Relaxed structures: Al5N2P2Sb

In Al5N2P2Sb, every Sb atom was replaced by As or Bi. Each began in the structure of Al5N2P2Sb, and the atoms and the lattice relaxed within its symmetry.

Al5N2P2Sb (I-4m2), relaxed in r2SCAN (VASP):
{"group": "I-4m2", "cell": {"a": 3.577, "c": 26.418}, "sites": [["Al", "2b", 0, 0, 0.5], ["Al", "4e", 0, 0, 0.1107], ["Al", "4e", 0, 0, 0.3237], ["N", "4f", 0, 0.5, 0.6455], ["P", "4f", 0, 0.5, 0.0551], ["Sb", "2c", 0, 0.5, 0.25]]}

Al5N2P2Sb (I-4m2), relaxed in PBEsol (VASP):
{"group": "I-4m2", "cell": {"a": 3.576, "c": 26.397}, "sites": [["Al", "2b", 0, 0, 0.5], ["Al", "4e", 0, 0, 0.1111], ["Al", "4e", 0, 0, 0.3239], ["N", "4f", 0, 0.5, 0.6456], ["P", "4f", 0, 0.5, 0.0553], ["Sb", "2c", 0, 0.5, 0.25]]}

Al5N2P2As (I-4m2), relaxed in r2SCAN (VASP):
{"group": "I-4m2", "cell": {"a": 3.598, "c": 24.899}, "sites": [["Al", "2b", 0, 0, 0.5], ["Al", "4e", 0, 0, 0.1161], ["Al", "4e", 0, 0, 0.3116], ["As", "2c", 0, 0.5, 0.25], ["N", "4f", 0, 0.5, 0.6519], ["P", "4f", 0, 0.5, 0.058]]}

Al5N2P2Bi (I-4m2), unstable to distortion according to a learned potential, relaxed in PBEsol (VASP):
{"group": "I-4m2", "cell": {"a": 3.536, "c": 27.8}, "sites": [["Al", "2b", 0, 0, 0.5], ["Al", "4e", 0, 0, 0.1067], ["Al", "4e", 0, 0, 0.3321], ["Bi", "2c", 0, 0.5, 0.25], ["N", "4f", 0, 0.5, 0.6404], ["P", "4f", 0, 0.5, 0.053]]}

Al5N2P2As (I-4m2), held on the lattice of Al5N2P2Sb, relaxed in r2SCAN (VASP):
{"group": "I-4m2", "cell": {"a": 3.577, "c": 26.416}, "sites": [["Al", "2b", 0, 0, 0.5], ["Al", "4e", 0, 0, 0.1142], ["Al", "4e", 0, 0, 0.3108], ["As", "2c", 0, 0.5, 0.25], ["N", "4f", 0, 0.5, 0.6516], ["P", "4f", 0, 0.5, 0.057]]}

Al5N2P2As (I-4m2), held on the lattice of Al5N2P2Sb, relaxed in PBEsol (VASP):
{"group": "I-4m2", "cell": {"a": 3.576, "c": 26.395}, "sites": [["Al", "2b", 0, 0, 0.5], ["Al", "4e", 0, 0, 0.1144], ["Al", "4e", 0, 0, 0.3122], ["As", "2c", 0, 0.5, 0.25], ["N", "4f", 0, 0.5, 0.6515], ["P", "4f", 0, 0.5, 0.0571]]}
